Relaxed structures: SrAl

In SrAl, one Al atom in 16 (4-fold site) was replaced by Cd or Sn. All runs used one cell of 32 atoms, in which the atoms and the lattice relaxed.

SrAl (Cmcm), relaxed in r2SCAN:
{"group": "Cmcm", "cell": {"a": 10.023, "b": 8.132, "c": 5.86}, "sites": [["Al", "4a", 0, 0, 0], ["Al", "4c", 0, 0.2849, 0.75], ["Sr", "8g", 0.1765, 0.349, 0.25]]}

SrAl (Cmcm), relaxed in PBEsol:
{"group": "Cmcm", "cell": {"a": 9.882, "b": 8.002, "c": 5.81}, "sites": [["Al", "4a", 0, 0, 0], ["Al", "4c", 0, 0.2899, 0.75], ["Sr", "8g", 0.1767, 0.3484, 0.25]]}

SrAl (Cmcm), relaxed in HSE06:
{"group": "Cmcm", "cell": {"a": 10.066, "b": 8.143, "c": 5.865}, "sites": [["Al", "4a", 0, 0, 0], ["Al", "4c", 0, 0.2851, 0.75], ["Sr", "8g", 0.1769, 0.3486, 0.25]]}

Cd substituting for Al (4-fold site) in SrAl (Cmcm), 1 in 16, relaxed in r2SCAN:
{"group": "P2/m", "cell": {"a": 10.019, "b": 10.031, "c": 10.087, "beta": 108.14}, "sites": [["Al", "1e", 0.5, 0.5, 0], ["Al", "1f", 0, 0.5, 0.5], ["Al", "1g", 0.5, 0, 0.5], ["Al", "2m", 0.0114, 0, 0.7311], ["Al", "2m", 0.2596, 0, 0.2641], ["Al", "2m", 0.4825, 0, 0.7701], ["Al", "2n", 0.2321, 0.5, 0.018], ["Al", "2n", 0.2508, 0.5, 0.751], ["Al", "2n", 0.268, 0.5, 0.4835], ["Cd", "1a", 0, 0, 0], ["Sr", "4o", 0.0499, 0.3251, 0.2032], ["Sr", "4o", 0.2011, 0.1776, 0.5517], ["Sr", "4o", 0.3014, 0.1785, 0.951], ["Sr", "4o", 0.4501, 0.3235, 0.2997]]}

Cd substituting for Al (4-fold site) in SrAl (Cmcm), 1 in 16, relaxed in PBEsol:
{"group": "P2/m", "cell": {"a": 9.899, "b": 9.888, "c": 9.94, "beta": 107.88}, "sites": [["Al", "1e", 0.5, 0.5, 0], ["Al", "1f", 0, 0.5, 0.5], ["Al", "1g", 0.5, 0, 0.5], ["Al", "2m", 0.0157, 0, 0.7286], ["Al", "2m", 0.2557, 0, 0.2593], ["Al", "2m", 0.4809, 0, 0.7713], ["Al", "2n", 0.2299, 0.5, 0.02], ["Al", "2n", 0.2505, 0.5, 0.7507], ["Al", "2n", 0.2704, 0.5, 0.4811], ["Cd", "1a", 0, 0, 0], ["Sr", "4o", 0.0495, 0.3245, 0.2029], ["Sr", "4o", 0.2012, 0.1775, 0.551], ["Sr", "4o", 0.301, 0.1782, 0.9508], ["Sr", "4o", 0.4501, 0.3234, 0.2994]]}

Cd substituting for Al (4-fold site) in SrAl (Cmcm), 1 in 16, relaxed in HSE06:
{"group": "P2/m", "cell": {"a": 10.023, "b": 10.08, "c": 10.117, "beta": 108.01}, "sites": [["Al", "1e", 0.5, 0.5, 0], ["Al", "1f", 0, 0.5, 0.5], ["Al", "1g", 0.5, 0, 0.5], ["Al", "2m", 0.01, 0, 0.7307], ["Al", "2m", 0.2626, 0, 0.2684], ["Al", "2m", 0.4824, 0, 0.7719], ["Al", "2n", 0.2318, 0.5, 0.0182], ["Al", "2n", 0.2511, 0.5, 0.7513], ["Al", "2n", 0.2679, 0.5, 0.4836], ["Cd", "1a", 0, 0, 0], ["Sr", "4o", 0.0499, 0.3249, 0.2038], ["Sr", "4o", 0.2013, 0.1779, 0.5518], ["Sr", "4o", 0.3013, 0.1794, 0.9512], ["Sr", "4o", 0.4504, 0.323, 0.2993]]}

Sn substituting for Al (4-fold site) in SrAl (Cmcm), 1 in 16, relaxed in r2SCAN:
{"group": "P2/m", "cell": {"a": 10.011, "b": 10.003, "c": 10.079, "beta": 107.69}, "sites": [["Al", "1e", 0.5, 0.5, 0], ["Al", "1f", 0, 0.5, 0.5], ["Al", "1g", 0.5, 0, 0.5], ["Al", "2m", 0.012, 0, 0.7167], ["Al", "2m", 0.2579, 0, 0.2678], ["Al", "2m", 0.4827, 0, 0.769], ["Al", "2n", 0.232, 0.5, 0.0175], ["Al", "2n", 0.2507, 0.5, 0.7513], ["Al", "2n", 0.2664, 0.5, 0.4837], ["Sn", "1a", 0, 0, 0], ["Sr", "4o", 0.05, 0.3207, 0.2007], ["Sr", "4o", 0.202, 0.1775, 0.5527], ["Sr", "4o", 0.2975, 0.1757, 0.9527], ["Sr", "4o", 0.451, 0.3236, 0.2995]]}

Sn substituting for Al (4-fold site) in SrAl (Cmcm), 1 in 16, relaxed in PBEsol:
{"group": "P2/m", "cell": {"a": 9.891, "b": 9.87, "c": 9.936, "beta": 107.52}, "sites": [["Al", "1e", 0.5, 0.5, 0], ["Al", "1f", 0, 0.5, 0.5], ["Al", "1g", 0.5, 0, 0.5], ["Al", "2m", 0.0155, 0, 0.7159], ["Al", "2m", 0.2561, 0, 0.2637], ["Al", "2m", 0.4806, 0, 0.7711], ["Al", "2n", 0.2294, 0.5, 0.0197], ["Al", "2n", 0.2501, 0.5, 0.7507], ["Al", "2n", 0.2691, 0.5, 0.4808], ["Sn", "1a", 0, 0, 0], ["Sr", "4o", 0.0496, 0.3212, 0.2009], ["Sr", "4o", 0.2025, 0.1779, 0.5516], ["Sr", "4o", 0.2977, 0.1764, 0.952], ["Sr", "4o", 0.4509, 0.3234, 0.2991]]}

Sn substituting for Al (4-fold site) in SrAl (Cmcm), 1 in 16, relaxed in HSE06:
{"group": "P2/m", "cell": {"a": 10.023, "b": 10.043, "c": 10.086, "beta": 107.67}, "sites": [["Al", "1e", 0.5, 0.5, 0], ["Al", "1f", 0, 0.5, 0.5], ["Al", "1g", 0.5, 0, 0.5], ["Al", "2m", 0.0126, 0, 0.7159], ["Al", "2m", 0.2575, 0, 0.2681], ["Al", "2m", 0.4824, 0, 0.7692], ["Al", "2n", 0.2315, 0.5, 0.0178], ["Al", "2n", 0.2515, 0.5, 0.7519], ["Al", "2n", 0.2664, 0.5, 0.484], ["Sn", "1a", 0, 0, 0], ["Sr", "4o", 0.0497, 0.32, 0.2009], ["Sr", "4o", 0.202, 0.1776, 0.5525], ["Sr", "4o", 0.2971, 0.1758, 0.9531], ["Sr", "4o", 0.4512, 0.3232, 0.2992]]}
